Relaxed structures: Au2ZnSnTe4

Shear strain was applied to Au2ZnSnTe4 between [110] and [001]. The strain is the decrease of the right angle between them, in hundredths of a radian. Only the atoms relaxed in the strained cells.

Au2ZnSnTe4 (I-42m), +1.12% shear strain between [110] and [001], relaxed in PBEsol:
{"group": "Cm", "cell": {"a": 8.88, "b": 8.88, "c": 7.643, "beta": 124.87}, "sites": [["Au", "4b", 0.4986, 0.2497, 0.5], ["Sn", "2a", 0.4997, 0, 0], ["Te", "2a", 0.109, 0, 0.7419], ["Te", "2a", 0.1352, 0.5, 0.7421], ["Te", "4b", 0.1296, 0.237, 0.258], ["Zn", "2a", 0.4997, 0.5, 0]]}

Au2ZnSnTe4 (I-42m), +2.25% shear strain between [110] and [001], relaxed in PBEsol:
{"group": "Cm", "cell": {"a": 8.88, "b": 8.88, "c": 7.602, "beta": 124.44}, "sites": [["Au", "4b", 0.4973, 0.2495, 0.5001], ["Sn", "2a", 0.4992, 0, 0], ["Te", "2a", 0.11, 0, 0.7418], ["Te", "2a", 0.1362, 0.5, 0.7421], ["Te", "4b", 0.1304, 0.2369, 0.258], ["Zn", "2a", 0.4993, 0.5, 0]]}

Au2ZnSnTe4 (I-42m), +3.38% shear strain between [110] and [001], relaxed in PBEsol:
{"group": "Cm", "cell": {"a": 8.881, "b": 8.88, "c": 7.561, "beta": 124.0}, "sites": [["Au", "4b", 0.4958, 0.2491, 0.5], ["Sn", "2a", 0.499, 0, 0.0003], ["Te", "2a", 0.111, 0, 0.7415], ["Te", "2a", 0.1373, 0.5, 0.7422], ["Te", "4b", 0.1311, 0.2368, 0.2581], ["Zn", "2a", 0.499, 0.5, 0.9999]]}
